Crystal record: V2WCN2 (Pm)

V2WCN2 was derived from Ta2WCN2 (Pm; itself made from TaN by substitution) by replacing Ta by V.

The geometry is from r2SCAN (VASP, 520 eV cutoff) under symmetry constraints. Values from the machine-learned potential SevenNet-l3i5 follow a separate relaxation.

Computing times, on virtual CPUs of a shared Intel Xeon server
Method | k-points | One run
r2SCAN (VASP) | 8×13×8 | 3.7 min on 2 CPUs
SCAN (VASP) | 8×13×8 | 6.6 min on 2 CPUs
SevenNet-l3i5 | n/a | under 1 s on 1 CPU
One run is the wall time to compute the 6-atom cell from scratch, at fixed geometry with those k-points, plus any analysis of its bands, orbitals and charges, which differs between methods.

The formation energy's elemental references include diamond-cubic C. The density of states is a broadened average over interpolated bands, and can be 20% or more from the value at the Fermi level itself.

Method | Formation energy (eV/atom) | Volume per atom (Å³) | Density of states at E_F (states/eV per atom)
r2SCAN | −0.687 | 9.99 | 0.28
SevenNet-l3i5 | −0.507 | 10.07 | n/a

It has no band gap in r2SCAN, and the states at the Fermi level are mainly V d.

At 0 K, SevenNet-l3i5 finds it unstable, with imaginary vibration at the zone centre (down to 68i cm⁻¹).

The crystal is monoclinic (Pm). Its primitive cell in POSCAR format:
V2WCN2
1.0
-2.4416 0 -4.3156
0 2.7669 0
5.0234 0 0.0036
C N V W
1 2 2 1
Direct
0.616 0 0.9944
0.375 0 0.3819
0.003 0 0.6223
0.0058 0 0.9998
0.3345 0.5 0.669
0.6658 0.5 0.3325